Relaxed structures: CuAl8

Films of CuAl8 were cut with (100) or (110) faces. Each has the bulk's composition, and bare surfaces. Indices refer to the conventional cell of the ordered crystal (I4/mmm). On the cubic axes of the simpler crystal in which Al and Cu aren't told apart, (100) is of the type {110} and (110) is of the type {100}. The in-plane lattice was held at the bulk's, and all atoms relaxed.

The (100) surface of CuAl8 (I4/mmm), 8.4 Å film, relaxed in r2SCAN:
18
Lattice="8.3868 0 0 0 3.9315 0 0 0 20.0903" pbc="T T F"
Al 0 0 6.708
Al 2.867 0 6.705
Al 5.52 0 6.705
Al 1.462 1.966 7.96
Al 6.925 1.966 7.96
Cu 4.193 1.966 8.064
Al 0 0 9.401
Al 2.828 0 9.374
Al 5.559 0 9.374
Al 1.366 1.966 10.717
Al 4.193 1.966 10.689
Al 7.021 1.966 10.717
Cu 0 0 12.027
Al 2.731 0 12.13
Al 5.655 0 12.13
Al 1.326 1.966 13.385
Al 4.193 1.966 13.383
Al 7.06 1.966 13.385

The (100) surface of CuAl8 (I4/mmm), 8.4 Å film, relaxed in PBEsol:
18
Lattice="8.4128 0 0 0 3.9427 0 0 0 20.0903" pbc="T T F"
Al 0 0 6.695
Al 2.881 0 6.687
Al 5.532 0 6.687
Al 1.477 1.971 7.95
Al 6.936 1.971 7.95
Cu 4.206 1.971 8.07
Al 0 0 9.397
Al 2.84 0 9.368
Al 5.572 0 9.368
Al 1.366 1.971 10.723
Al 4.206 1.971 10.693
Al 7.047 1.971 10.723
Cu 0 0 12.02
Al 2.73 0 12.14
Al 5.683 0 12.14
Al 1.325 1.971 13.403
Al 4.206 1.971 13.395
Al 7.087 1.971 13.403

The (110) surface of CuAl8 (I4/mmm), 11.9 Å film, relaxed in r2SCAN:
18
Lattice="6.2477 -0.0007 0 -1.2366 3.7319 0 0 0 22.8585" pbc="T T F"
Al 0 0 6.474
Al 3.791 1.256 6.481
Al 1.22 2.475 6.481
Al 1.818 0.602 8.445
Al 3.193 3.129 8.445
Cu -0.618 1.866 8.522
Al 0 0 10.401
Al 3.769 1.249 10.417
Al 1.242 2.482 10.417
Al 1.86 0.616 12.441
Al 3.151 3.115 12.441
Al -0.618 1.866 12.458
Cu 0 0 14.337
Al 3.811 1.263 14.413
Al 1.2 2.468 14.413
Al 1.838 0.609 16.378
Al -0.618 1.866 16.384
Al 3.173 3.122 16.378

The (110) surface of CuAl8 (I4/mmm), 11.9 Å film, relaxed in PBEsol:
18
Lattice="6.2669 -0.0002 0 -1.2401 3.7426 0 0 0 22.8585" pbc="T T F"
Al 0 0 6.454
Al 3.806 1.261 6.458
Al 1.22 2.481 6.458
Al 1.817 0.602 8.436
Al 3.21 3.14 8.436
Cu -0.62 1.871 8.523
Al 0 0 10.393
Al 3.782 1.253 10.41
Al 1.245 2.489 10.41
Al 1.865 0.618 12.449
Al 3.162 3.125 12.449
Al -0.62 1.871 12.466
Cu 0 0 14.336
Al 3.83 1.269 14.423
Al 1.197 2.473 14.423
Al 1.84 0.61 16.401
Al -0.62 1.871 16.405
Al 3.186 3.133 16.401
